Relaxed structures: Li2HfMoO6

One point defect at a time was put into Li2HfMoO6: Li vacancy (3-fold site); Li-on-Hf antisite; F interstitial. The perfect cell has 40 atoms. Its lattice was held, and the atoms relaxed.

A neutral Li vacancy (3-fold site) in Li2HfMoO6 (R3), 40-atom cell, spin-polarized, relaxed in PBEsol (VASP):
{"group": "R3", "cell": {"a": 10.294, "c": 13.765}, "sites": [["Hf", "3a", 0, 0, 0.0112], ["Hf", "9b", 0.1736, 0.3532, 0.3374], ["Li", "3a", 0, 0, 0.8065], ["Li", "9b", 0.1687, 0.3415, 0.5547], ["Li", "9b", 0.1696, 0.829, 0.0485], ["Mo", "3a", 0, 0, 0.4953], ["Mo", "9b", 0.1718, 0.8264, 0.8415], ["O", "9b", 0.0096, 0.6967, 0.7658], ["O", "9b", 0.024, 0.3462, 0.9312], ["O", "9b", 0.0242, 0.1652, 0.4272], ["O", "9b", 0.0248, 0.8554, 0.9275], ["O", "9b", 0.1379, 0.6812, 0.9324], ["O", "9b", 0.1467, 0.4794, 0.4407], ["O", "9b", 0.1535, 0.1453, 0.5861], ["O", "9b", 0.1718, 0.0142, 0.1026]]}

A neutral Li-on-Hf antisite in Li2HfMoO6 (R3), 40-atom cell, spin-polarized, relaxed in PBEsol (VASP):
{"group": "R3", "cell": {"a": 10.294, "c": 13.765}, "sites": [["Hf", "9b", 0.1674, 0.8295, 0.3354], ["Li", "3a", 0, 0, 0.0155], ["Li", "3a", 0, 0, 0.2064], ["Li", "3a", 0, 0, 0.7103], ["Li", "9b", 0.0112, 0.5009, 0.7119], ["Li", "9b", 0.1662, 0.3344, 0.5611], ["Mo", "3a", 0, 0, 0.5019], ["Mo", "9b", 0.1615, 0.3343, 0.833], ["O", "9b", 0.0113, 0.6941, 0.7664], ["O", "9b", 0.0206, 0.3459, 0.933], ["O", "9b", 0.0241, 0.1656, 0.4357], ["O", "9b", 0.0292, 0.8306, 0.9355], ["O", "9b", 0.1487, 0.6866, 0.9349], ["O", "9b", 0.1508, 0.1419, 0.5979], ["O", "9b", 0.1541, 0.4833, 0.4409], ["O", "9b", 0.1668, 0.0168, 0.1114]]}

A neutral F interstitial in Li2HfMoO6 (R3), 40-atom cell, spin-polarized, relaxed in PBEsol (VASP):
41
Lattice="0 -5.9435 -4.5884 -5.1472 2.9718 -4.5884 5.1472 2.9718 -4.5884" pbc="T T T"
Li -0.076 -0.004 -10.837
O -0.985 -1.615 -10.287
O -0.853 1.714 -10.279
O 1.549 -0.695 -9.782
Hf 0.342 -2.663 -9.275
Hf 2.587 1.206 -9.297
Hf 5.055 -2.919 -9.212
Hf -2.468 1.478 -9.127
Li 0.133 2.988 -8.597
F -1.452 -3.303 -8.366
Li -2.527 -1.566 -8.446
O -4.516 -1.355 -7.964
O 1.091 4.731 -7.961
O 0.999 1.177 -7.92
O -1.798 3.049 -7.885
O 3.589 -3.114 -7.841
O -1.531 0.095 -7.817
O 3.611 0.231 -7.817
O 0.637 -1.568 -7.649
Li 2.618 -1.445 -7.339
Mo -4.998 0.049 -6.878
Mo -2.562 4.387 -6.877
Mo -0.011 0.1 -6.774
Mo 2.592 4.357 -6.841
O -2.617 -2.567 -6.593
Li 2.727 1.255 -6.295
Li 0.161 -2.802 -6.139
O -0.934 -4.473 -5.874
O 1.926 2.92 -5.88
O 2.04 -3.04 -5.659
O 1.655 -0.207 -5.68
O -0.423 1.505 -5.685
O -3.433 3.237 -5.67
O -3.604 -0.187 -5.613
O 4.558 1.401 -5.641
O -0.772 -1.136 -5.478
Li -2.44 1.47 -5.195
Li -0.001 0.053 -3.957
O -1.973 0.13 -3.477
O 1.124 1.719 -3.364
O 0.982 -1.622 -3.259
